Trigonal TiNb5Ge3 from first principles

This crystal was built from TiNb5C3 (R3; itself made from Nb2C by substitution) by replacing C by Ge.

r2SCAN: meta-GGA DFT (our DFT code), gave the structure
HSE06: hybrid DFT (our DFT code), at the r2SCAN geometry
PBEsol: plane-wave DFT (our DFT code), relaxed for itself
PET-OMat-S: machine-learned potential, relaxed for itself

Computing times, on virtual CPUs of a shared AMD EPYC server
Method | k-points | One run
r2SCAN (our DFT code) | 8×8×8 | 3.2 min on 1 CPU
r2SCAN (VASP) | 8×8×8 | not given
PBEsol (our DFT code) | 8×8×8 | 94 s on 1 CPU
r2SCAN (our DFT code, second run) | 8×8×8 | 98 s on 1 CPU
HSE06 (our DFT code) | 8×8×8 | 2.5 min on 12 CPUs
PET-OMat-S | n/a | under 1 s on 1 CPU
One run is the wall time to compute the 9-atom cell from scratch, at fixed geometry with those k-points, plus any analysis of its bands, orbitals and charges, which differs between methods.

HSE06 tends to make a metal's bands too wide and its moments too large, so a GGA is often nearer to measurement. The density of states is a broadened average over interpolated bands, and can be 20% or more from the value at the Fermi level itself.

The crystal is trigonal, R3 (No. 146, hexagonal axes), with a = 5.845 Å, c = 16.587 Å. Its sites are Ge 9b (0.3353, 0.0016, 0.3332); Ti 3a (0, 0, 0.8970); Nb 3a (0, 0, 0.5622), 9b (0.3325, 0.3345, 0.1042), 3a (0, 0, 0.2286).

At 0 K, PET-OMat-S finds almost no stiffness against one strain.

Formation energy (eV/atom): r2SCAN gives −0.059, PBEsol gives −0.058, PET-OMat-S gives −0.027
Volume per atom (Å³): r2SCAN gives 18.18, PBEsol gives 17.61, PET-OMat-S gives 18.31
Density of states at E_F (states/eV per atom): r2SCAN gives 0.49, HSE06 gives 0.41, PBEsol gives 0.54

It has no band gap in r2SCAN, and the states at the Fermi level are mainly Nb d. It has none in HSE06 either.